Hg2InBi5 (Cm)

The starting structure is a calculated one from the Alexandria database (agm003472102).

How was it computed?
Structure relaxed by PBEsol in the program VASP. Also run on that structure: the hybrid HSE06 (VASP). Relaxed separately: the machine-learned potential PET-OMat-S and r2SCAN (VASP).

Computing times, on virtual CPUs of a shared Intel Xeon server
Method | k-points | One run
PBEsol (VASP) | 7×7×8 | 2.8 min on 4 CPUs
r2SCAN (VASP) | 7×7×8 | 2.6 min on 12 CPUs
HSE06 (VASP) | 6×6×6 | 55 min on 16 CPUs
PET-OMat-S | n/a | under 1 s on 1 CPU
One run is the wall time to compute the 8-atom cell from scratch, at fixed geometry with those k-points, plus any analysis of its bands, orbitals and charges, which differs between methods. HSE06 (VASP) takes its exact exchange from every second k-point along each axis.

HSE06 tends to make a metal's bands too wide and its moments too large, so a GGA is often nearer to measurement. The density of states is a broadened average over interpolated bands, and can be 20% or more from the value at the Fermi level itself.

Where are the atoms?
data_Hg2InBi5
_symmetry_space_group_name_H-M 'Cm'
_symmetry_Int_Tables_number 8
_cell_length_a 9.627
_cell_length_b 8.827
_cell_length_c 6.961
_cell_angle_alpha 90
_cell_angle_beta 128.98
_cell_angle_gamma 90
loop_
_atom_site_label
_atom_site_fract_x
_atom_site_fract_y
_atom_site_fract_z
In1 0.9531 0 0.5472
Hg1 0.9763 0 0.9866
Hg2 0.5627 0 0.544
Bi1 0.5893 0 0.0066
Bi2 0.3083 0.2007 0.0519
Bi3 0.2229 0.189 0.5064

What does the calculation predict?
Property | Method and value
Formation energy (eV/atom) | PBEsol gives 0.046, PET-OMat-S gives 0.090, r2SCAN gives 0.111
Volume per atom (Å³) | PBEsol gives 28.74, PET-OMat-S gives 31.76, r2SCAN gives 31.22
Bulk modulus (GPa) | PET-OMat-S gives 30
Density of states at E_F (states/eV per atom) | PBEsol gives 0.47, HSE06 gives 0.40, r2SCAN gives 0.40

It has no band gap in PBEsol, and the states at the Fermi level are mainly Bi p. It has none in HSE06 either.

What is known of its stability?
At 0 K, PET-OMat-S finds no imaginary vibration in a supercell of 64 atoms. In PBEsol it is unstable against its elements.